Relaxed structures: InGa3P2Sb2

Biaxial strain was applied to InGa3P2Sb2 in the (001) plane. Positive strain is tensile. Indices refer to the conventional cell of the ordered crystal (P-4m2). The atoms and the rest of the lattice relaxed, so that the only stress is the imposed one.

InGa3P2Sb2 (P-4m2), relaxed in LDA (GPAW):
{"group": "P-4m2", "cell": {"a": 4.129, "c": 11.66}, "sites": [["Ga", "1b", 0.5, 0.5, 0], ["Ga", "2e", 0, 0, 0.2664], ["In", "1c", 0.5, 0.5, 0.5], ["P", "2g", 0, 0.5, 0.3747], ["Sb", "2g", 0, 0.5, 0.867]]}

InGa3P2Sb2 (P-4m2), -1% biaxial strain in the (001) plane, relaxed in HSE06 (our DFT code):
{"group": "P-4m2", "cell": {"a": 4.138, "c": 11.932}, "sites": [["Ga", "1b", 0.5, 0.5, 0], ["Ga", "2e", 0, 0, 0.2668], ["In", "1c", 0.5, 0.5, 0.5], ["P", "2g", 0, 0.5, 0.3741], ["Sb", "2g", 0, 0.5, 0.867]]}

InGa3P2Sb2 (P-4m2), -1% biaxial strain in the (001) plane, relaxed in PBEsol (our DFT code):
{"group": "P-4m2", "cell": {"a": 4.12, "c": 11.879}, "sites": [["Ga", "1b", 0.5, 0.5, 0], ["Ga", "2e", 0, 0, 0.2672], ["In", "1c", 0.5, 0.5, 0.5], ["P", "2g", 0, 0.5, 0.3738], ["Sb", "2g", 0, 0.5, 0.8668]]}

InGa3P2Sb2 (P-4m2), -1% biaxial strain in the (001) plane, relaxed in r2SCAN (our DFT code):
{"group": "P-4m2", "cell": {"a": 4.135, "c": 11.922}, "sites": [["Ga", "1b", 0.5, 0.5, 0], ["Ga", "2e", 0, 0, 0.2666], ["In", "1c", 0.5, 0.5, 0.5], ["P", "2g", 0, 0.5, 0.3736], ["Sb", "2g", 0, 0.5, 0.8671]]}

InGa3P2Sb2 (P-4m2), -1% biaxial strain in the (001) plane, relaxed in LDA (GPAW):
{"group": "P-4m2", "cell": {"a": 4.088, "c": 11.774}, "sites": [["Ga", "1b", 0.5, 0.5, 0], ["Ga", "2e", 0, 0, 0.2663], ["In", "1c", 0.5, 0.5, 0.5], ["P", "2g", 0, 0.5, 0.3746], ["Sb", "2g", 0, 0.5, 0.8671]]}

InGa3P2Sb2 (P-4m2), -2% biaxial strain in the (001) plane, relaxed in HSE06 (our DFT code):
{"group": "P-4m2", "cell": {"a": 4.096, "c": 12.037}, "sites": [["Ga", "1b", 0.5, 0.5, 0], ["Ga", "2e", 0, 0, 0.2667], ["In", "1c", 0.5, 0.5, 0.5], ["P", "2g", 0, 0.5, 0.3739], ["Sb", "2g", 0, 0.5, 0.8671]]}

InGa3P2Sb2 (P-4m2), -2% biaxial strain in the (001) plane, relaxed in PBEsol (our DFT code):
{"group": "P-4m2", "cell": {"a": 4.078, "c": 11.989}, "sites": [["Ga", "1b", 0.5, 0.5, 0], ["Ga", "2e", 0, 0, 0.267], ["In", "1c", 0.5, 0.5, 0.5], ["P", "2g", 0, 0.5, 0.3736], ["Sb", "2g", 0, 0.5, 0.867]]}

InGa3P2Sb2 (P-4m2), -2% biaxial strain in the (001) plane, relaxed in r2SCAN (our DFT code):
{"group": "P-4m2", "cell": {"a": 4.093, "c": 12.028}, "sites": [["Ga", "1b", 0.5, 0.5, 0], ["Ga", "2e", 0, 0, 0.2665], ["In", "1c", 0.5, 0.5, 0.5], ["P", "2g", 0, 0.5, 0.3733], ["Sb", "2g", 0, 0.5, 0.8672]]}

InGa3P2Sb2 (P-4m2), -2% biaxial strain in the (001) plane, relaxed in LDA (GPAW):
{"group": "P-4m2", "cell": {"a": 4.047, "c": 11.888}, "sites": [["Ga", "1b", 0.5, 0.5, 0], ["Ga", "2e", 0, 0, 0.2661], ["In", "1c", 0.5, 0.5, 0.5], ["P", "2g", 0, 0.5, 0.3744], ["Sb", "2g", 0, 0.5, 0.8673]]}

InGa3P2Sb2 (P-4m2), -3% biaxial strain in the (001) plane, relaxed in HSE06 (our DFT code):
{"group": "P-4m2", "cell": {"a": 4.054, "c": 12.142}, "sites": [["Ga", "1b", 0.5, 0.5, 0], ["Ga", "2e", 0, 0, 0.2665], ["In", "1c", 0.5, 0.5, 0.5], ["P", "2g", 0, 0.5, 0.3737], ["Sb", "2g", 0, 0.5, 0.8672]]}

InGa3P2Sb2 (P-4m2), -3% biaxial strain in the (001) plane, relaxed in PBEsol (our DFT code):
{"group": "P-4m2", "cell": {"a": 4.037, "c": 12.098}, "sites": [["Ga", "1b", 0.5, 0.5, 0], ["Ga", "2e", 0, 0, 0.2669], ["In", "1c", 0.5, 0.5, 0.5], ["P", "2g", 0, 0.5, 0.3734], ["Sb", "2g", 0, 0.5, 0.8671]]}

InGa3P2Sb2 (P-4m2), -3% biaxial strain in the (001) plane, relaxed in r2SCAN (our DFT code):
{"group": "P-4m2", "cell": {"a": 4.051, "c": 12.133}, "sites": [["Ga", "1b", 0.5, 0.5, 0], ["Ga", "2e", 0, 0, 0.2664], ["In", "1c", 0.5, 0.5, 0.5], ["P", "2g", 0, 0.5, 0.3731], ["Sb", "2g", 0, 0.5, 0.8673]]}

InGa3P2Sb2 (P-4m2), -3% biaxial strain in the (001) plane, relaxed in LDA (GPAW):
{"group": "P-4m2", "cell": {"a": 4.006, "c": 12.0}, "sites": [["Ga", "1b", 0.5, 0.5, 0], ["Ga", "2e", 0, 0, 0.2659], ["In", "1c", 0.5, 0.5, 0.5], ["P", "2g", 0, 0.5, 0.3742], ["Sb", "2g", 0, 0.5, 0.8674]]}

InGa3P2Sb2 (P-4m2), -3% biaxial strain in the (001) plane, other dimensions held, relaxed in HSE06 (our DFT code):
{"group": "P-4m2", "cell": {"a": 4.054, "c": 11.825}, "sites": [["Ga", "1b", 0.5, 0.5, 0], ["Ga", "2e", 0, 0, 0.267], ["In", "1c", 0.5, 0.5, 0.5], ["P", "2g", 0, 0.5, 0.3737], ["Sb", "2g", 0, 0.5, 0.867]]}

InGa3P2Sb2 (P-4m2), -3% biaxial strain in the (001) plane, other dimensions held, relaxed in PBEsol (our DFT code):
{"group": "P-4m2", "cell": {"a": 4.037, "c": 11.769}, "sites": [["Ga", "1b", 0.5, 0.5, 0], ["Ga", "2e", 0, 0, 0.2673], ["In", "1c", 0.5, 0.5, 0.5], ["P", "2g", 0, 0.5, 0.3734], ["Sb", "2g", 0, 0.5, 0.8669]]}

InGa3P2Sb2 (P-4m2), -3% biaxial strain in the (001) plane, other dimensions held, relaxed in r2SCAN (our DFT code):
{"group": "P-4m2", "cell": {"a": 4.051, "c": 11.815}, "sites": [["Ga", "1b", 0.5, 0.5, 0], ["Ga", "2e", 0, 0, 0.2669], ["In", "1c", 0.5, 0.5, 0.5], ["P", "2g", 0, 0.5, 0.3732], ["Sb", "2g", 0, 0.5, 0.8671]]}

InGa3P2Sb2 (P-4m2), -3% biaxial strain in the (001) plane, other dimensions held, relaxed in LDA (GPAW):
{"group": "P-4m2", "cell": {"a": 4.006, "c": 11.661}, "sites": [["Ga", "1b", 0.5, 0.5, 0], ["Ga", "2e", 0, 0, 0.2664], ["In", "1c", 0.5, 0.5, 0.5], ["P", "2g", 0, 0.5, 0.3743], ["Sb", "2g", 0, 0.5, 0.8671]]}
